Tetragonal Mg2HgZnS4 from first principles

This crystal was modelled from Mg2HgZnTe4 (P-4m2; itself made from ZnTe by substitution) by replacing Te by S.

How was it computed?
Structure relaxed by r2SCAN in our DFT code. Also run on that structure: the hybrid HSE06 (our DFT code).

Computing times, on virtual CPUs of a shared AMD EPYC server
Method | k-points | One run
r2SCAN (our DFT code) | 6×6×2 | 41 s on 1 CPU
HSE06 (our DFT code) | 5×5×2 | 74 s on 1 CPU
One run is the wall time to compute the 8-atom cell from scratch, at fixed geometry with those k-points, plus any analysis of its bands, orbitals and charges, which differs between methods. Semilocal runs correct the energies, forces and stresses of HSE06 (our DFT code) for a coarse k-mesh, and a single run's time leaves them out.

Spin-orbit coupling is left out of the properties listed below, though the crystal holds Hg. The formation energy's elemental references include the S8 molecule. For the thermal conductivity, force constants were fitted to randomly displaced supercells, with k-meshes of their own, for the phonons' Boltzmann equation with three-phonon, four-phonon and isotope scattering. The crystal is perfect, ordered and at its 0 K volume, and conduction and scattering by electrons are left out. With r2SCAN or PBEsol, half of about 90 measured crystals came within a fifth and nine in ten within a factor of 2, not counting the softest and most anharmonic, for which no value is given. Heat that tunnels between modes is added, by Wigner's formula. A random alloy can conduct several times less than an ordered one, and tens of times less if its masses differ widely. A learned potential lacks long-range dipole forces, and is typically 10 to 25% from DFT. The HSE06 k-mesh is coarse, which can put its gap about 0.05 eV off.

Where are the atoms?
The crystal is tetragonal (P-4m2). Its primitive cell in fractional coordinates:
a, b, c = 4.001, 4.001, 11.32 Å; α, β, γ = 90°, 90°, 90°
Mg 0 0 0.2369
Mg 0 0 0.7631
Zn 0.5 0.5 0
S 0.5 0 0.3599
S 0 0.5 0.6401
S 0.5 0 0.8876
S 0 0.5 0.1124
Hg 0.5 0.5 0.5

What does the calculation predict?
Method | Band gap (eV) | Formation energy (eV/atom) | Volume per atom (Å³) | Mean lattice thermal conductivity at 300 K (W/(m K))
r2SCAN | 2.07 | −1.121 | 22.65 | 3.17
HSE06 | 2.65 | n/a | n/a | n/a

In r2SCAN the gap is direct; the valence edge is mainly S p. In VASP, PBEsol gives a mean lattice thermal conductivity at 300 K of 3.41 W/(m K) (while in our DFT code it gives 3.14 W/(m K)).

What is known of its stability?
At 0 K, r2SCAN finds no imaginary vibration at the zone centre.